Relaxed structures: Ba3Zr2TaO9

In Ba3Zr2TaO9, one Zr atom in 4 was replaced by Y or Hf. All runs used one cell of 30 atoms, in which the atoms and the lattice relaxed.

Ba3Zr2TaO9 (P-3m1), relaxed in r2SCAN:
{"group": "P-3m1", "cell": {"a": 5.894, "c": 7.219}, "sites": [["Ba", "1a", 0, 0, 0], ["Ba", "2d", "1/3", "2/3", 0.3318], ["O", "3e", 0, 0.5, 0], ["O", "6i", 0.1621, 0.3241, 0.6606], ["Ta", "1b", 0, 0, 0.5], ["Zr", "2d", "1/3", "2/3", 0.8319]]}

Ba3Zr2TaO9 (P-3m1), relaxed in PBEsol:
{"group": "P-3m1", "cell": {"a": 5.861, "c": 7.177}, "sites": [["Ba", "1a", 0, 0, 0], ["Ba", "2d", "1/3", "2/3", 0.3314], ["O", "3e", 0, 0.5, 0], ["O", "6i", 0.1624, 0.3248, 0.6609], ["Ta", "1b", 0, 0, 0.5], ["Zr", "2d", "1/3", "2/3", 0.8318]]}

Ba3Zr2TaO9 (P-3m1), relaxed in r2SCAN+SOC:
{"group": "P-3m1", "cell": {"a": 5.894, "c": 7.219}, "sites": [["Ba", "1a", 0, 0, 0], ["Ba", "2d", "1/3", "2/3", 0.3319], ["O", "3e", 0, 0.5, 0], ["O", "6i", 0.1621, 0.3241, 0.6606], ["Ta", "1b", 0, 0, 0.5], ["Zr", "2d", "1/3", "2/3", 0.8318]]}

Ba3Zr2TaO9 (P-3m1), relaxed in HSE06:
{"group": "P-3m1", "cell": {"a": 5.877, "c": 7.198}, "sites": [["Ba", "1a", 0, 0, 0], ["Ba", "2d", "1/3", "2/3", 0.3318], ["O", "3e", 0, 0.5, 0], ["O", "6i", 0.1622, 0.3244, 0.6607], ["Ta", "1b", 0, 0, 0.5], ["Zr", "2d", "1/3", "2/3", 0.8321]]}

Y substituting for Zr in Ba3Zr2TaO9 (P-3m1), 1 in 4, relaxed in r2SCAN:
30
Lattice="5.9316 0 0 -2.9658 5.1369 0 0 0 14.5469" pbc="T T T"
Y 0 3.425 1.224
Ba 2.966 1.712 2.42
O 0 1.617 2.565
O -1.565 4.328 2.565
O 1.565 4.328 2.565
Ta 0 0 3.681
O 1.442 0.832 4.866
O 4.49 0.832 4.866
Ba 0 3.425 4.878
O 2.966 3.472 4.866
Zr 2.966 1.712 6.087
Ba 0 0 7.284
O 2.966 0.001 7.29
O 1.484 2.568 7.29
O 4.448 2.568 7.29
Zr 0 3.425 8.496
O 0 1.661 9.717
Ba 2.966 1.712 9.684
O -1.528 4.307 9.717
O 1.528 4.307 9.717
Ta 0 0 10.876
O 1.433 0.827 12.015
O 4.499 0.827 12.015
O 2.966 3.482 12.015
Ba 0 3.425 12.135
Zr 2.966 1.712 13.295
Ba 0 0 14.511
O 2.966 0.046 14.456
O 1.523 2.546 14.456
O 4.409 2.546 14.456

Y substituting for Zr in Ba3Zr2TaO9 (P-3m1), 1 in 4, relaxed in PBEsol:
30
Lattice="5.8974 0 0 -2.9487 5.1073 0 0 0 14.4652" pbc="T T T"
Y 0 3.405 1.217
Ba 2.949 1.702 2.4
O 0 1.615 2.549
O -1.55 4.3 2.549
O 1.55 4.3 2.549
Ta 0 0 3.662
O 1.435 0.829 4.844
O 4.462 0.829 4.844
O 2.949 3.45 4.844
Ba 0 3.405 4.851
Zr 2.949 1.702 6.053
Ba 0 0 7.242
O 2.949 0.001 7.251
O 1.475 2.553 7.251
O 4.422 2.553 7.251
Zr 0 3.405 8.448
Ba 2.949 1.702 9.626
O 0 1.654 9.659
O -1.516 4.28 9.659
O 1.516 4.28 9.659
Ta 0 0 10.812
O 1.429 0.825 11.949
O 4.469 0.825 11.949
O 2.949 3.457 11.949
Ba 0 3.405 12.074
Zr 2.949 1.702 13.215
Ba 0 0 14.426
O 2.949 0.042 14.375
O 1.511 2.533 14.375
O 4.387 2.533 14.375

Y substituting for Zr in Ba3Zr2TaO9 (P-3m1), 1 in 4, relaxed in HSE06:
30
Lattice="5.917 0 0 -2.9585 5.1242 0 0 0 14.5065" pbc="T T T"
Y 0 3.416 1.218
Ba 2.958 1.708 2.415
O 0 1.613 2.561
O -1.561 4.318 2.561
O 1.561 4.318 2.561
Ta 0 0 3.672
O 1.439 0.831 4.856
O 4.478 0.831 4.856
Ba 0 3.416 4.868
O 2.958 3.463 4.856
Zr 2.958 1.708 6.075
Ba 0 0 7.264
O 2.958 0.001 7.27
O 1.48 2.561 7.27
O 4.437 2.561 7.27
Zr 0 3.416 8.471
O 0 1.658 9.688
Ba 2.958 1.708 9.656
O -1.523 4.295 9.688
O 1.523 4.295 9.688
Ta 0 0 10.842
O 1.43 0.826 11.981
O 4.487 0.826 11.981
O 2.958 3.473 11.981
Ba 0 3.416 12.1
Zr 2.958 1.708 13.258
O 2.958 0.047 14.414
O 1.52 2.539 14.414
O 4.397 2.539 14.414
Ba 0 0 14.46

Hf substituting for Zr in Ba3Zr2TaO9 (P-3m1), 1 in 4, relaxed in r2SCAN:
30
Lattice="5.8875 0 0 -2.9437 5.0987 0 0 0 14.4229" pbc="T T T"
O -1.464 2.554 0.016
O 1.464 2.554 0.016
O 0 5.089 0.016
Hf 0 3.399 1.211
O 0 1.664 2.432
Ba 2.944 1.7 2.393
O -1.502 4.267 2.432
O 1.502 4.267 2.432
Ta 0 0 3.601
O 1.429 0.825 4.749
O 4.459 0.825 4.749
O 2.944 3.449 4.749
Ba 0 3.399 4.822
Zr 2.944 1.7 5.999
Ba 0 0 7.215
O 2.944 0 7.206
O -1.472 2.549 7.206
O 1.472 2.549 7.206
Zr 0 3.399 8.426
Ba 2.944 1.7 9.606
O 0 1.653 9.665
O -1.512 4.272 9.665
O 1.512 4.272 9.665
Ta 0 0 10.819
O 1.435 0.828 11.989
O 4.453 0.828 11.989
Ba 0 3.399 12.026
O 2.944 3.442 11.989
Zr 2.944 1.7 13.215
Ba 0 0 14.42

Hf substituting for Zr in Ba3Zr2TaO9 (P-3m1), 1 in 4, relaxed in PBEsol:
30
Lattice="5.8548 0 0 -2.9274 5.0704 0 0 0 14.3421" pbc="T T T"
O -1.457 2.539 0.014
O 1.457 2.539 0.014
O 0 5.063 0.014
Hf 0 3.38 1.205
O 0 1.656 2.419
Ba 2.927 1.69 2.378
O -1.493 4.242 2.419
O 1.493 4.242 2.419
Ta 0 0 3.581
O 1.424 0.822 4.727
O 4.43 0.822 4.727
O 2.927 3.426 4.727
Ba 0 3.38 4.799
Zr 2.927 1.69 5.964
Ba 0 0 7.175
O 2.927 0 7.166
O -1.464 2.535 7.166
O 1.464 2.535 7.166
Zr 0 3.38 8.379
Ba 2.927 1.69 9.549
O 0 1.647 9.607
O -1.501 4.247 9.607
O 1.501 4.247 9.607
Ta 0 0 10.759
O 1.429 0.825 11.922
O 4.426 0.825 11.922
O 2.927 3.421 11.922
Ba 0 3.38 11.96
Zr 2.927 1.69 13.14
Ba 0 0 14.338

Hf substituting for Zr in Ba3Zr2TaO9 (P-3m1), 1 in 4, relaxed in r2SCAN+SOC:
30
Lattice="5.8868 0 0 -2.9434 5.0981 0 0 0 14.4213" pbc="T T T"
O -1.463 2.554 0.016
O 1.463 2.554 0.016
O 0 5.088 0.016
Hf 0 3.399 1.212
O 0 1.665 2.431
Ba 2.943 1.699 2.393
O -1.502 4.266 2.431
O 1.502 4.266 2.431
Ta 0 0 3.6
O 1.429 0.825 4.748
O 4.458 0.825 4.748
O 2.943 3.448 4.748
Ba 0 3.399 4.82
Zr 2.943 1.699 5.997
Ba 0 0 7.214
O 2.943 0 7.205
O -1.472 2.549 7.205
O 1.472 2.549 7.205
Zr 0 3.399 8.425
Ba 2.943 1.699 9.606
O 0 1.653 9.664
O -1.512 4.272 9.664
O 1.512 4.272 9.664
Ta 0 0 10.818
O 1.435 0.828 11.988
O 4.452 0.828 11.988
Ba 0 3.399 12.025
O 2.943 3.441 11.988
Zr 2.943 1.699 13.214
Ba 0 0 14.419

Hf substituting for Zr in Ba3Zr2TaO9 (P-3m1), 1 in 4, relaxed in HSE06:
30
Lattice="5.8728 0 0 -2.9364 5.086 0 0 0 14.3871" pbc="T T T"
O -1.463 2.546 0.013
O 1.463 2.546 0.013
O 0 5.08 0.013
Hf 0 3.391 1.207
O 0 1.658 2.429
Ba 2.936 1.695 2.388
O -1.501 4.257 2.429
O 1.501 4.257 2.429
Ta 0 0 3.596
O 1.426 0.823 4.74
O 4.447 0.823 4.74
O 2.936 3.439 4.74
Ba 0 3.391 4.815
Zr 2.936 1.695 5.988
Ba 0 0 7.201
O 2.936 0 7.187
O -1.468 2.543 7.187
O 1.468 2.543 7.187
Zr 0 3.391 8.404
O 0 1.65 9.639
Ba 2.936 1.695 9.581
O -1.507 4.261 9.639
O 1.507 4.261 9.639
Ta 0 0 10.79
O 1.432 0.827 11.959
O 4.441 0.827 11.959
Ba 0 3.391 11.992
O 2.936 3.432 11.959
Zr 2.936 1.695 13.179
Ba 0 0 14.38
